Relaxed structures: Pt2Ag5

In Pt2Ag5, every Pt atom was replaced by Ni, Cu, Ir or Au. Each began in the structure of Pt2Ag5, and the atoms and the lattice relaxed within its symmetry.

Pt2Ag5 (C2/m), relaxed in r2SCAN+rVV10:
{"group": "C2/m", "cell": {"a": 9.065, "b": 4.05, "c": 6.258, "beta": 96.9}, "sites": [["Ag", "2a", 0, 0, 0], ["Ag", "4i", 0.0691, 0.5, 0.7163], ["Ag", "4i", 0.1458, 0, 0.4287], ["Pt", "4i", 0.2171, 0.5, 0.1372]]}

Pt2Ag5 (C2/m), relaxed in HSE06:
{"group": "C2/m", "cell": {"a": 9.156, "b": 4.092, "c": 6.317, "beta": 96.97}, "sites": [["Ag", "2a", 0, 0, 0], ["Ag", "4i", 0.0695, 0.5, 0.7179], ["Ag", "4i", 0.1465, 0, 0.4279], ["Pt", "4i", 0.2172, 0.5, 0.136]]}

Pt2Ag5 (C2/m), relaxed in HSEsol+SOC:
{"group": "C2/m", "cell": {"a": 9.016, "b": 4.036, "c": 6.237, "beta": 96.83}, "sites": [["Ag", "2a", 0, 0, 0], ["Ag", "4i", 0.0695, 0.5, 0.7169], ["Ag", "4i", 0.1461, 0, 0.4284], ["Pt", "4i", 0.2169, 0.5, 0.1359]]}

Ni2Ag5 (C2/m), relaxed in PBEsol:
{"group": "C2/m", "cell": {"a": 8.763, "b": 3.868, "c": 6.189, "beta": 98.04}, "sites": [["Ag", "2a", 0, 0, 0], ["Ag", "4i", 0.074, 0.5, 0.7259], ["Ag", "4i", 0.1458, 0, 0.4258], ["Ni", "4i", 0.2198, 0.5, 0.1264]]}

Ni2Ag5 (C2/m), relaxed in r2SCAN+rVV10:
{"group": "C2/m", "cell": {"a": 8.839, "b": 3.855, "c": 6.228, "beta": 97.85}, "sites": [["Ag", "2a", 0, 0, 0], ["Ag", "4i", 0.0744, 0.5, 0.7255], ["Ag", "4i", 0.146, 0, 0.4242], ["Ni", "4i", 0.2204, 0.5, 0.1237]]}

Ni2Ag5 (C2/m), relaxed in HSE06:
{"group": "C2/m", "cell": {"a": 8.879, "b": 3.96, "c": 6.26, "beta": 98.07}, "sites": [["Ag", "2a", 0, 0, 0], ["Ag", "4i", 0.0741, 0.5, 0.7276], ["Ag", "4i", 0.1461, 0, 0.4262], ["Ni", "4i", 0.22, 0.5, 0.127]]}

Ni2Ag5 (C2/m), relaxed in HSEsol+SOC:
{"group": "C2/m", "cell": {"a": 8.721, "b": 3.905, "c": 6.171, "beta": 98.1}, "sites": [["Ag", "2a", 0, 0, 0], ["Ag", "4i", 0.0739, 0.5, 0.7276], ["Ag", "4i", 0.1459, 0, 0.4266], ["Ni", "4i", 0.2193, 0.5, 0.1288]]}

Cu2Ag5 (C2/m), relaxed in PBEsol:
{"group": "C2/m", "cell": {"a": 8.781, "b": 3.949, "c": 6.212, "beta": 98.31}, "sites": [["Ag", "2a", 0, 0, 0], ["Ag", "4i", 0.0744, 0.5, 0.7262], ["Ag", "4i", 0.1449, 0, 0.4278], ["Cu", "4i", 0.2174, 0.5, 0.1356]]}

Cu2Ag5 (C2/m), relaxed in r2SCAN+rVV10:
{"group": "C2/m", "cell": {"a": 8.826, "b": 3.956, "c": 6.24, "beta": 98.23}, "sites": [["Ag", "2a", 0, 0, 0], ["Ag", "4i", 0.0745, 0.5, 0.7263], ["Ag", "4i", 0.145, 0, 0.4274], ["Cu", "4i", 0.2178, 0.5, 0.1342]]}

Cu2Ag5 (C2/m), relaxed in HSE06:
{"group": "C2/m", "cell": {"a": 8.837, "b": 4.035, "c": 6.448, "beta": 99.72}, "sites": [["Ag", "2a", 0, 0, 0], ["Ag", "4i", 0.0756, 0.5, 0.7275], ["Ag", "4i", 0.1441, 0, 0.4289], ["Cu", "4i", 0.2162, 0.5, 0.1374]]}

Cu2Ag5 (C2/m), relaxed in HSEsol+SOC:
{"group": "C2/m", "cell": {"a": 8.699, "b": 3.968, "c": 6.331, "beta": 99.59}, "sites": [["Ag", "2a", 0, 0, 0], ["Ag", "4i", 0.0754, 0.5, 0.7273], ["Ag", "4i", 0.1441, 0, 0.4289], ["Cu", "4i", 0.216, 0.5, 0.1378]]}

Ir2Ag5 (C2/m), relaxed in PBEsol:
{"group": "C2/m", "cell": {"a": 9.25, "b": 3.909, "c": 6.212, "beta": 95.84}, "sites": [["Ag", "2a", 0, 0, 0], ["Ag", "4i", 0.0626, 0.5, 0.7147], ["Ag", "4i", 0.1503, 0, 0.4301], ["Ir", "4i", 0.2231, 0.5, 0.1193]]}

Ir2Ag5 (C2/m), relaxed in r2SCAN+rVV10:
{"group": "C2/m", "cell": {"a": 9.341, "b": 3.928, "c": 6.214, "beta": 95.54}, "sites": [["Ag", "2a", 0, 0, 0], ["Ag", "4i", 0.0613, 0.5, 0.7144], ["Ag", "4i", 0.1511, 0, 0.4304], ["Ir", "4i", 0.2242, 0.5, 0.1173]]}

Ir2Ag5 (C2/m), relaxed in HSE06:
{"group": "C2/m", "cell": {"a": 9.467, "b": 3.951, "c": 6.279, "beta": 95.6}, "sites": [["Ag", "2a", 0, 0, 0], ["Ag", "4i", 0.0609, 0.5, 0.7156], ["Ag", "4i", 0.1526, 0, 0.4298], ["Ir", "4i", 0.226, 0.5, 0.1122]]}

Ir2Ag5 (C2/m), relaxed in HSEsol+SOC:
{"group": "C2/m", "cell": {"a": 9.309, "b": 3.881, "c": 6.246, "beta": 95.83}, "sites": [["Ag", "2a", 0, 0, 0], ["Ag", "4i", 0.0628, 0.5, 0.7144], ["Ag", "4i", 0.1509, 0, 0.4288], ["Ir", "4i", 0.2235, 0.5, 0.117]]}

Au2Ag5 (C2/m), relaxed in PBEsol:
{"group": "C2/m", "cell": {"a": 9.121, "b": 4.056, "c": 6.385, "beta": 97.64}, "sites": [["Ag", "2a", 0, 0, 0], ["Ag", "4i", 0.0706, 0.5, 0.714], ["Ag", "4i", 0.143, 0, 0.4287], ["Au", "4i", 0.2146, 0.5, 0.144]]}

Au2Ag5 (C2/m), relaxed in r2SCAN+rVV10:
{"group": "C2/m", "cell": {"a": 9.162, "b": 4.065, "c": 6.445, "beta": 97.64}, "sites": [["Ag", "2a", 0, 0, 0], ["Ag", "4i", 0.0705, 0.5, 0.7138], ["Ag", "4i", 0.1429, 0, 0.4288], ["Au", "4i", 0.2147, 0.5, 0.1444]]}

Au2Ag5 (C2/m), relaxed in HSE06:
{"group": "C2/m", "cell": {"a": 9.255, "b": 4.103, "c": 6.565, "beta": 98.0}, "sites": [["Ag", "2a", 0, 0, 0], ["Ag", "4i", 0.0707, 0.5, 0.7151], ["Ag", "4i", 0.1438, 0, 0.4282], ["Au", "4i", 0.2149, 0.5, 0.1431]]}

Au2Ag5 (C2/m), relaxed in HSEsol+SOC:
{"group": "C2/m", "cell": {"a": 9.101, "b": 4.05, "c": 6.427, "beta": 97.93}, "sites": [["Ag", "2a", 0, 0, 0], ["Ag", "4i", 0.0706, 0.5, 0.7146], ["Ag", "4i", 0.1437, 0, 0.4281], ["Au", "4i", 0.2149, 0.5, 0.1426]]}

Cu2Ag5 (C2/m), held on the lattice of Pt2Ag5, relaxed in r2SCAN:
{"group": "C2/m", "cell": {"a": 9.125, "b": 4.075, "c": 6.287, "beta": 96.83}, "sites": [["Ag", "2a", 0, 0, 0], ["Ag", "4i", 0.0735, 0.5, 0.7261], ["Ag", "4i", 0.146, 0, 0.4266], ["Cu", "4i", 0.2194, 0.5, 0.1309]]}

Cu2Ag5 (C2/m), held on the lattice of Pt2Ag5, relaxed in PBEsol:
{"group": "C2/m", "cell": {"a": 9.011, "b": 4.026, "c": 6.249, "beta": 97.11}, "sites": [["Ag", "2a", 0, 0, 0], ["Ag", "4i", 0.0737, 0.5, 0.7257], ["Ag", "4i", 0.1455, 0, 0.427], ["Cu", "4i", 0.2182, 0.5, 0.1336]]}

Cu2Ag5 (C2/m), held on the lattice of Pt2Ag5, relaxed in r2SCAN+rVV10:
{"group": "C2/m", "cell": {"a": 9.065, "b": 4.05, "c": 6.258, "beta": 96.9}, "sites": [["Ag", "2a", 0, 0, 0], ["Ag", "4i", 0.0735, 0.5, 0.7258], ["Ag", "4i", 0.1459, 0, 0.4267], ["Cu", "4i", 0.219, 0.5, 0.1318]]}

Cu2Ag5 (C2/m), held on the lattice of Pt2Ag5, relaxed in HSE06:
{"group": "C2/m", "cell": {"a": 9.156, "b": 4.092, "c": 6.318, "beta": 96.97}, "sites": [["Ag", "2a", 0, 0, 0], ["Ag", "4i", 0.0732, 0.5, 0.7255], ["Ag", "4i", 0.1455, 0, 0.4271], ["Cu", "4i", 0.2181, 0.5, 0.1344]]}

Cu2Ag5 (C2/m), held on the lattice of Pt2Ag5, relaxed in HSEsol+SOC:
{"group": "C2/m", "cell": {"a": 9.016, "b": 4.036, "c": 6.237, "beta": 96.84}, "sites": [["Ag", "2a", 0, 0, 0], ["Ag", "4i", 0.0731, 0.5, 0.7254], ["Ag", "4i", 0.1454, 0, 0.427], ["Cu", "4i", 0.2178, 0.5, 0.1348]]}
